Relaxed structures: ScRh6C2Te2

In ScRh6C2Te2, every Rh atom was replaced by Al or Ni. Each began in the structure of ScRh6C2Te2, and the atoms and the lattice relaxed within its symmetry.

ScAl6C2Te2 (Pm), held on the lattice of ScRh6C2Te2, relaxed in PBEsol:
{"group": "Pm", "cell": {"a": 7.253, "b": 3.588, "c": 7.257, "beta": 118.61}, "sites": [["Al", "1a", 0.1262, 0, 0.6191], ["Al", "1a", 0.423, 0, 0.2933], ["Al", "1a", 0.5615, 0, 0.0361], ["Al", "1b", 0.2343, 0.5, 0.4084], ["Al", "1b", 0.2498, 0.5, 0.9009], ["Al", "1b", 0.5201, 0.5, 0.7708], ["C", "1a", 0.3563, 0, 0.5387], ["C", "1b", 0.2391, 0.5, 0.1532], ["Sc", "1a", 0.9802, 0, 0.0184], ["Te", "1b", 0.7996, 0.5, 0.6653], ["Te", "1b", 0.8433, 0.5, 0.2623]]}
